Relaxed structures: TiS3

In TiS3, one S atom in 24 (site 1 of 3) was replaced by Mn, In or Pt. All runs used one cell of 32 atoms, in which the atoms and the lattice relaxed.

Mn substituting for S (site 1 of 3) in TiS3 (P21/m), 1 in 24, spin-polarized, relaxed in r2SCAN+rVV10:
32
Lattice="-4.995 6.8048 -0.0297 -4.995 -6.8048 -0.0297 3.875 0 8.8732" pbc="T T T"
S -3.367 -2.558 1.537
S -3.357 0.849 1.54
S -8.362 0.857 1.507
S -3.357 4.255 1.54
S -5.397 -2.534 1.591
S -0.402 0.833 1.62
S -5.388 0.851 1.594
S -5.388 4.253 1.594
Ti -4.384 -4.253 3.077
Ti 0.647 -0.852 3.092
Ti -4.348 -0.849 3.063
Ti -4.362 2.552 3.07
S -6.856 -0.79 3.924
S -1.894 -4.253 4.012
S -1.861 -0.912 3.954
S -1.909 2.552 3.971
S -4.386 -2.518 4.896
S 0.609 0.816 4.926
S -4.377 0.872 4.878
S -4.377 4.231 4.878
Ti -1.982 0.731 5.665
Ti -1.982 4.372 5.665
Ti -1.904 -5.929 5.806
Ti -1.904 -2.577 5.806
Mn 0.426 2.552 6.444
S -0.754 -4.253 7.165
S -5.932 -0.874 7.263
S 2.033 -0.913 7.313
S -2.962 -0.788 7.283
S -0.937 -0.827 7.293
S -1.72 2.552 7.284
S -2.71 -4.253 7.798

Mn substituting for S (site 1 of 3) in TiS3 (P21/m), 1 in 24, spin-polarized, relaxed in rVV10:
32
Lattice="-5.0308 6.8781 -0.0418 -5.0308 -6.8781 -0.0418 3.924 0 8.8982" pbc="T T T"
S -3.366 -2.592 1.516
S -8.397 0.873 1.474
S -3.357 0.855 1.508
S -3.357 4.304 1.508
S -5.424 -2.571 1.566
S -5.419 0.86 1.551
S -0.394 0.852 1.608
S -5.419 4.298 1.551
Ti -4.368 -0.849 3.041
Ti -4.382 2.579 3.047
Ti -4.4 -4.299 3.078
Ti 0.663 -0.871 3.082
S -6.895 -0.799 3.922
S -1.899 -4.299 4.013
S -1.865 -0.92 3.964
S -1.91 2.579 3.973
S -4.408 -2.529 4.9
S 0.622 0.809 4.942
S -4.395 0.887 4.881
S -4.395 4.271 4.881
Ti -1.966 0.76 5.7
Ti -1.966 4.398 5.7
Ti -1.941 -5.992 5.839
Ti -1.941 -2.605 5.839
Mn 0.475 2.579 6.38
S -0.775 -4.299 7.197
S -5.964 -0.862 7.288
S -0.933 -0.858 7.33
S -2.986 -0.777 7.322
S -1.618 2.579 7.321
S 2.045 -0.943 7.364
S -2.835 -4.299 7.788

In substituting for S (site 1 of 3) in TiS3 (P21/m), 1 in 24, relaxed in r2SCAN+rVV10:
32
Lattice="-4.9411 6.7682 -0.7945 -4.9411 -6.7682 -0.7945 5.1458 0 10.0544" pbc="T T T"
S -7.146 0.853 0.561
S -4.207 -5.923 0.984
S -4.207 -2.538 0.984
S -4.215 0.819 1.051
S -4.215 4.257 1.051
S -2.198 0.827 1.309
S -2.198 4.249 1.309
S -2.205 -2.545 1.356
Ti -3.472 -4.23 2.661
Ti -3.452 -0.868 2.692
Ti -3.421 2.538 2.662
Ti -3.452 5.945 2.692
S -6.054 -0.772 3.12
S -1.112 -0.92 3.914
S -1.095 2.538 3.889
S -1.099 -4.23 3.981
S -3.689 0.839 4.425
S -3.689 4.237 4.425
S -3.749 -2.583 4.472
S 1.192 0.891 5.266
Ti -1.384 0.767 5.584
Ti -1.384 4.31 5.584
Ti -1.291 -5.9 5.757
Ti -1.291 -2.561 5.757
S -2.601 -0.863 7.011
S -2.16 2.538 6.992
S -2.442 -4.23 7.148
S -0.388 -4.23 7.377
S -0.611 -0.69 7.398
S -0.611 5.766 7.398
S 2.34 -0.829 7.806
In -0.274 2.538 8.835

In substituting for S (site 1 of 3) in TiS3 (P21/m), 1 in 24, relaxed in rVV10:
32
Lattice="-5.0012 6.8432 -0.8071 -5.0012 -6.8432 -0.8071 5.2169 0 10.1616" pbc="T T T"
S -7.233 0.857 0.562
S -4.26 -5.988 0.981
S -4.26 -2.566 0.981
S -4.256 0.824 1.052
S -4.256 4.309 1.052
S -2.212 0.836 1.319
S -2.212 4.296 1.319
S -2.232 -2.568 1.369
Ti -3.516 -4.277 2.68
Ti -3.494 -0.88 2.714
Ti -3.454 2.566 2.682
Ti -3.494 6.013 2.714
S -6.128 -0.782 3.15
S -1.103 2.566 3.931
S -1.107 -4.277 4.023
S -1.127 -0.929 3.957
S -3.796 -2.613 4.514
S -3.729 0.845 4.463
S -3.729 4.288 4.463
S 1.205 0.902 5.322
Ti -1.399 0.776 5.648
Ti -1.399 4.356 5.648
Ti -1.292 -5.965 5.82
Ti -1.292 -2.589 5.82
S -2.226 2.566 7.036
S -2.627 -0.881 7.092
S -2.456 -4.277 7.215
S -0.375 -4.277 7.469
S -0.609 -0.69 7.482
S -0.609 5.823 7.482
S 2.374 -0.83 7.899
In -0.26 2.566 8.896

Pt substituting for S (site 1 of 3) in TiS3 (P21/m), 1 in 24, relaxed in r2SCAN+rVV10:
32
Lattice="-4.9178 6.8138 0.1396 -4.9178 -6.8138 0.1396 3.5218 0 8.65" pbc="T T T"
S -3.496 0.9 1.541
S -3.496 4.211 1.541
S -3.48 -2.544 1.591
S -0.594 0.844 1.573
S -5.512 -2.548 1.713
S -8.398 0.841 1.73
S -5.521 0.856 1.757
S -5.521 4.254 1.757
Ti 0.492 -0.866 3.007
Ti -4.428 -4.259 3.135
Ti -4.426 -0.838 3.147
Ti -4.42 2.555 3.175
S -1.946 -4.259 3.983
S -1.958 -0.845 3.985
S -1.912 2.555 4.002
S -6.876 -0.858 4.124
S 0.529 0.827 4.758
S -4.389 -2.531 4.898
S -4.365 0.868 4.953
S -4.365 4.242 4.953
Ti -1.928 -2.547 5.748
Ti -1.852 0.853 5.787
Ti -1.852 4.257 5.787
Ti -6.845 0.844 5.888
S -3.124 -4.259 7.02
S -0.818 -0.85 7.21
S 2.07 -0.845 7.176
S -5.736 -0.854 7.35
S -2.848 -0.858 7.316
S -2.595 2.555 7.319
S -1.053 -4.259 7.374
Pt -0.356 2.555 7.57

Pt substituting for S (site 1 of 3) in TiS3 (P21/m), 1 in 24, relaxed in rVV10:
32
Lattice="-4.9679 6.893 0.2157 -4.9679 -6.893 0.2157 3.4251 0 8.6983" pbc="T T T"
S -3.635 0.915 1.613
S -0.712 0.856 1.596
S -3.635 4.255 1.613
S -3.621 -2.571 1.664
S -5.68 -2.579 1.811
S -8.589 0.847 1.88
S -5.686 0.867 1.854
S -5.686 4.303 1.854
Ti 0.408 -0.874 3.031
Ti -4.561 -4.308 3.235
Ti -4.559 -0.849 3.247
Ti -4.553 2.585 3.278
S -2.039 -4.308 4.062
S -2.054 -0.856 4.063
S -2.005 2.585 4.081
S -7.022 -0.867 4.279
S 0.471 0.838 4.805
S -4.497 -2.561 5.02
S -4.47 0.876 5.073
S -4.47 4.294 5.073
Ti -1.993 -2.577 5.848
Ti -1.918 0.863 5.886
Ti -1.918 4.307 5.886
Ti -6.961 0.854 6.064
S -3.185 -4.308 7.161
S 2.074 -0.858 7.239
S -0.839 -0.865 7.298
S -2.672 2.585 7.433
S -1.066 -4.308 7.469
S -5.807 -0.858 7.513
S -2.894 -0.865 7.455
Pt -0.396 2.585 7.692
